Crystal record: Rb3YV2O8 (P-3m1)

The starting structure is Materials Project mp-1209350.

VASP relaxed the atoms and the lattice in PBE+U, with PBE PAW potentials (O, V_pv, Rb_sv, Y_sv), a 520 eV cutoff, Gaussian smearing of 0.05 eV, U = 3.25 eV on V d and 4×4×3 k-points along the computed cell's own vectors. r2SCAN was run once at that geometry, with no U, from the same starting spins. The spins are collinear and spin–orbit coupling is left out, so no moment has an orbital part. An atom's moment is the part within a sphere round it, so the atoms' moments needn't add up to the cell's.

Computing times, on virtual CPUs of a shared Intel Xeon server
Method | k-points | Work | Runs | Total CPU time
PBE+U (VASP) | 4×4×3 | 1 cell of 14 atoms, relaxed | 5 | 98 min
r2SCAN (VASP) | 4×4×3 | 1 cell of 14 atoms, fixed geometry | 1 | 14 min
A total includes any relaxation, mostly from another method's geometry, and further runs for band edges, spin states, other properties or references, whose cells and meshes can differ.

The PBE+U formation energy is against the pure elements, each relaxed by the same method but with no U on V. It includes the fitted corrections of Wang et al. (2021) that the Materials Project uses: −0.687 eV for each O and −1.700 eV for each V. In a test on known compounds, such values lay typically 0.05 eV per atom from measured enthalpies, and over 0.18 in one case of ten. It doesn't show whether the crystal is stable against other compounds.

The crystal is trigonal, P-3m1 (No. 164), with a = 6.083 Å, c = 8.018 Å. These and the sites are of the conventional cell, and the computed one has 14 atoms.

Element | Site | Position | Spin moment in PBE+U (μB) | Spin moment in r2SCAN (μB)
O | 2d | 1/3, 2/3, 0.0507 | 0.00 | 0.00
O | 6i | 0.1749, 0.3499, 0.3343 | 0.00 | 0.00
V | 2d | 1/3, 2/3, 0.2607 | 0.00 | 0.00
Rb | 2d | 2/3, 1/3, 0.2939 | 0.00 | 0.00
Rb | 1a | 0, 0, 0 | 0.00 | 0.00
Y | 1b | 0, 0, 1/2 | 0.00 | 0.00

Net spin moment of the 14-atom cell: PBE+U gives 0.00 μB, r2SCAN gives 0.00 μB
Formation energy: PBE+U gives −2.729 eV/atom
Volume: PBE+U gives 18.36 Å³ per atom

In PBE+U the state given has no atom with a moment of 0.1 μB or more, and a gap at the computed k-points. Its spins started with sizes of 3 μB on V. The crystal was first relaxed from a start with parallel spins, and two other patterns of signs were then tried at that geometry. Both ended with much the same moments as the first. An order that wasn't tried may lie lower. The relaxation kept the symmetry of the atoms and their starting spins. Any distortions of under 0.02 Å were then averaged out.